Relaxed structures: ZrTiO4

One point defect at a time was put into ZrTiO4: O vacancy (site 1 of 4); O vacancy (site 3 of 4). The perfect cell has 24 atoms. Its lattice was held, and the atoms relaxed.

A neutral O vacancy (site 1 of 4) in ZrTiO4 (P21/m), 24-atom cell, relaxed in PBEsol (VASP):
23
Lattice="-6.1934 -3.8486 -0.0927 6.1934 -3.8486 0.0927 0.1397 -3.8486 9.3677" pbc="T T T"
O -2.869 -2.915 0.669
O 3.324 -2.858 0.762
Zr -3.007 -4.811 1.352
Zr 3.177 -4.811 1.405
O -4.687 -4.811 2.333
O -1.397 -4.811 2.49
O 1.574 -4.811 2.482
O 4.738 -4.811 2.607
Ti 0.06 -8.659 3.496
Ti 0.065 -4.811 3.506
O 0.104 -6.736 3.933
O 0.104 -2.886 3.933
O 0.176 -8.659 5.461
O -0.033 -4.811 5.46
Ti 0.097 -6.734 5.879
Ti 0.097 -2.887 5.879
O -4.617 -6.882 6.808
O -1.415 -6.852 6.88
O 1.576 -6.588 6.901
O 4.778 -6.619 6.972
Zr -3.024 -6.779 7.942
Zr 3.169 -6.691 8.035
O 3.011 -8.659 8.637

A neutral O vacancy (site 3 of 4) in ZrTiO4 (P21/m), 24-atom cell, relaxed in PBEsol (VASP):
23
Lattice="-6.1934 -3.8486 -0.0927 6.1934 -3.8486 0.0927 0.1397 -3.8486 9.3677" pbc="T T T"
O -2.744 -2.894 0.672
O 3.449 -2.879 0.765
Zr -2.976 -4.811 1.341
Zr 3.196 -4.811 1.424
O -4.578 -4.811 2.384
O 1.558 -4.811 2.479
O -1.421 -4.811 2.581
O 4.719 -4.811 2.639
Ti 0.076 -8.659 3.467
Ti 0.077 -4.811 3.545
O 0.134 -6.788 3.962
O 0.134 -2.834 3.962
O 0.006 -4.811 5.484
Ti 0.064 -6.72 5.873
Ti 0.064 -2.901 5.873
O -4.628 -6.576 6.736
O -1.453 -6.944 6.846
O 1.565 -6.894 6.829
O 4.741 -6.526 6.939
Zr -3.057 -6.754 7.924
Zr 3.136 -6.716 8.016
O -3.403 -8.659 8.585
O 3.027 -8.659 8.638
